BaMn9Sn4 (I4/mcm)

The starting structure is that of BaCu9Sn4 (I4/mcm), with Cu replaced by Mn.

VASP relaxed the atoms and the lattice in PBE, with PBE PAW potentials (Mn_pv, Sn_d, Ba_sv_GW), a 520 eV cutoff, Gaussian smearing of 0.1 eV and 4×4×4 k-points along the computed cell's own vectors. The spins are collinear and spin–orbit coupling is left out, so no moment has an orbital part. An atom's moment is the part within a sphere round it, so the atoms' moments needn't add up to the cell's. In a test, such moments on V to Ni lay typically 0.2 to 0.4 μB from measured ordered moments.

Computing times, on virtual CPUs of a shared Intel Xeon server
Method | k-points | Work | Runs | Total CPU time
PBE (VASP) | 4×4×4 | 1 cell of 28 atoms, relaxed | 3 | 7.8 h
A total includes any relaxation, mostly from another method's geometry, and further runs for band edges, spin states, other properties or references, whose cells and meshes can differ.

The PBE formation energy is against the pure elements, each relaxed by the same method, and has no fitted corrections. In a test on known compounds, such values lay typically 0.05 eV per atom from measured enthalpies, and over 0.18 in one case of ten.

The crystal is tetragonal (I4/mcm). Its 28-atom cell in POSCAR format:
BaMn9Sn4
1.0
-4.4039 4.4039 6.3793
4.4039 -4.4039 6.3793
4.4039 4.4039 -6.3793
Mn Sn Ba
18 8 2
Direct
0.4257 0.9257 0.7008
0.2249 0.7249 0.2992
0.9257 0.2249 0.5
0.7249 0.4257 0.5
0.5743 0.0743 0.2992
0.7751 0.2751 0.7008
0.0743 0.7751 0.5
0.2751 0.5743 0.5
0.0606 0.2255 0.2862
0.9394 0.7745 0.7138
0.5606 0.2745 0.8351
0.4394 0.7255 0.1649
0.7745 0.0606 0.8351
0.2255 0.9394 0.1649
0.7255 0.5606 0.2862
0.2745 0.4394 0.7138
0 0.5 0.5
0.5 0 0.5
0.0584 0.5584 0.8732
0.6851 0.1851 0.1268
0.5584 0.6851 0.5
0.1851 0.0584 0.5
0.9416 0.4416 0.1268
0.3149 0.8149 0.8732
0.4416 0.3149 0.5
0.8149 0.9416 0.5
0.75 0.75 0
0.25 0.25 0

Spin moments in μB, in the same order of atoms:
PBE: 2.12 2.12 2.12 2.12 2.12 2.12 2.12 2.12 2.96 2.96 2.96 2.96 2.96 2.96 2.96 2.96 0.50 0.50 −0.13 −0.13 −0.13 −0.13 −0.13 −0.13 −0.13 −0.13 −0.02 −0.02

Net spin moment of the 28-atom cell: PBE gives 41.91 μB
Formation energy: PBE gives 0.100 eV/atom
Volume: PBE gives 17.68 Å³ per atom

In PBE the state given has parallel spins, and no gap or one of under 0.1 eV. Its spins started with sizes of 4 μB on Mn. The crystal was relaxed from a start with parallel spins. No other order was tried, so the true one is left open. The relaxation kept the symmetry of the atoms and their starting spins. Any distortions of under 0.02 Å were then averaged out.

As the formation energy is positive, the crystal is unstable against its elements in this method.